Au8Sb3As (P4mm)

This crystal was modelled from Cu8Sb3As (P4mm; itself made from Cu2Sb by substitution) by replacing Cu by Au.

PBEsol: plane-wave DFT (VASP), gave the structure
SevenNet-l3i5: machine-learned potential, relaxed for itself

Computing times, on virtual CPUs of a shared server
Method | k-points | One run
PBEsol (VASP) | 9×9×3 | 3.3 min on 2 CPUs
r2SCAN (VASP) | 9×9×3 | 6.8 min on 8 CPUs
SevenNet-l3i5 | n/a | under 1 s on 1 CPU
One run is the wall time to compute the 12-atom cell from scratch, at fixed geometry with those k-points, plus any analysis of its bands, orbitals and charges, which differs between methods.

A machine-learned potential finds that this structure, once disturbed, distorts and gains at least 55 meV per atom. The density of states is a broadened average over interpolated bands, and can be 20% or more from the value at the Fermi level itself.

The crystal is tetragonal (P4mm). Its primitive cell in POSCAR format:
Au8Sb3As
1.0
3.9935 0 0
0 3.9935 0
0 0 14.8114
Au As Sb
8 1 3
Direct
0 0.5 0.9952
0.5 0 0.9952
0.5 0.5 0.1391
0 0 0.359
0 0.5 0.5038
0.5 0 0.5038
0.5 0.5 0.6512
0 0 0.8536
0.5 0.5 0.8292
0.5 0.5 0.3297
0 0 0.1696
0 0 0.6708

Property | PBEsol | SevenNet-l3i5
Formation energy (eV/atom) | 0.051 | 0.029
Volume per atom (Å³) | 19.68 | 20.86
Density of states within 0.4 eV of E_F (states/eV per atom) | 0.42 | n/a

It has no band gap in PBEsol.

At 0 K, SevenNet-l3i5 finds a vibration that is very soft or unstable. In PBEsol it is unstable against its elements.